Rb3KHg2Pb2 (Pm)

This crystal was built from Rb3KCd2Pb2 (Pm) by replacing Cd by Hg.

The geometry is from PBEsol (VASP, 450 eV cutoff) under symmetry constraints. Single-point runs followed with the hybrid HSE06 (VASP). Values from the machine-learned potential PET-OMAD-S and r2SCAN (VASP) follow a separate relaxation.

Computing times, on virtual CPUs of a shared Intel Xeon server
Method | k-points | One run
PBEsol (VASP) | 4×4×4 | 4 min on 1 CPU
r2SCAN (VASP) | 4×4×4 | 2.8 min on 4 CPUs
HSE06 (VASP) | 2×2×2 | 3 min on 6 CPUs
HSEsol (VASP) | 2×2×2 | 2.8 min on 6 CPUs
PET-OMAD-S | n/a | under 1 s on 1 CPU
One run is the wall time to compute the 8-atom cell from scratch, at fixed geometry with those k-points, plus any analysis of its bands, orbitals and charges, which differs between methods.

Spin-orbit coupling is left out of the properties listed below, though the crystal holds Hg and Pb.

The crystal is monoclinic (Pm). Its primitive cell in extended XYZ format, in Å:
8
Lattice="6.9548 0 -0.1265 0 6.8336 0 -1.8828 0 6.855" pbc="T T T"
K 1.464 3.417 2.099
Rb 5.005 0 6.648
Rb 3.804 0 2.149
Rb 5.371 3.417 4.369
Hg 1.738 1.708 5.527
Hg 1.738 5.126 5.527
Pb 0.345 0 3.71
Pb 4.896 3.417 0.575

Property | PBEsol | HSE06 | PET-OMAD-S | r2SCAN
Band gap (eV) | 0.12 | 0.46 | n/a | 0.29
Formation energy (eV/atom) | −0.212 | n/a | −0.217 | −0.307
Volume per atom (Å³) | 40.52 | n/a | 40.59 | 41.99
Bulk modulus (GPa) | 12 | n/a | 11 | 13
Shear modulus (GPa) | 6 | n/a | 6 | 6
Debye temperature from elasticity (K) | 100 | n/a | 97 | 101
Highest TO phonon at Γ (cm⁻¹) | 136 | n/a | 134 | 135

r2SCAN-L in the program VASP has no result, as it failed a test of convergence.

At 0 K, PBEsol finds no imaginary vibration at the zone centre.